Relaxed structures: CsRbAg2Br6

The Cs and Rb atoms of CsRbAg2Br6 were arranged in different patterns on the sites that they share. All patterns used one cell of 20 atoms with 4 of these sites, and the atoms and the lattice relaxed.

CsRbAg2Br6 (I-4m2), relaxed in PBEsol (GPAW) (doubtful: the k-mesh, or the interpolation on it, may be too coarse):
{"group": "I-4m2", "cell": {"a": 7.54, "c": 10.618}, "sites": [["Ag", "2a", 0, 0, 0], ["Ag", "2b", 0, 0, 0.5], ["Br", "4e", 0, 0, 0.2464], ["Br", "8g", 0.2481, 0.2481, 0.5], ["Cs", "2c", 0, 0.5, 0.25], ["Rb", "2d", 0, 0.5, 0.75]]}

CsRbAg2Br6 (P4/mmm), P4/mmm order with 67% unlike pairs, relaxed in PBEsol (GPAW):
{"group": "P4/mmm", "cell": {"a": 7.542, "c": 5.3}, "sites": [["Ag", "2f", 0, 0.5, 0], ["Br", "2e", 0, 0.5, 0.5], ["Br", "4j", 0.2537, 0.2537, 0], ["Cs", "1b", 0, 0, 0.5], ["Rb", "1d", 0.5, 0.5, 0.5]]}

CsRbAg2Br6 (P4/mmm), P4/mmm order with 67% unlike pairs, relaxed in r2SCAN (VASP) (doubtful: the cells may differ in a second way, such as a distortion that only some of them made, so their differences needn't come from the stated change):
{"group": "P4/mmm", "cell": {"a": 7.64, "c": 5.37}, "sites": [["Ag", "2f", 0, 0.5, 0], ["Br", "2e", 0, 0.5, 0.5], ["Br", "4j", 0.2539, 0.2539, 0], ["Cs", "1b", 0, 0, 0.5], ["Rb", "1d", 0.5, 0.5, 0.5]]}

CsRbAg2Br6 (P4/mmm), P4/mmm order with 33% unlike pairs, relaxed in PBEsol (GPAW):
{"group": "P4/mmm", "cell": {"a": 5.332, "c": 10.601}, "sites": [["Ag", "2g", 0, 0, 0.2506], ["Br", "1a", 0, 0, 0], ["Br", "1b", 0, 0, 0.5], ["Br", "4i", 0, 0.5, 0.2552], ["Cs", "1c", 0.5, 0.5, 0], ["Rb", "1d", 0.5, 0.5, 0.5]]}

CsRbAg2Br6 (P4/mmm), P4/mmm order with 33% unlike pairs, relaxed in r2SCAN (VASP) (doubtful: the cells may differ in a second way, such as a distortion that only some of them made, so their differences needn't come from the stated change):
{"group": "P4/mmm", "cell": {"a": 5.401, "c": 10.741}, "sites": [["Ag", "2g", 0, 0, 0.2509], ["Br", "1a", 0, 0, 0], ["Br", "1b", 0, 0, 0.5], ["Br", "4i", 0, 0.5, 0.2558], ["Cs", "1c", 0.5, 0.5, 0], ["Rb", "1d", 0.5, 0.5, 0.5]]}
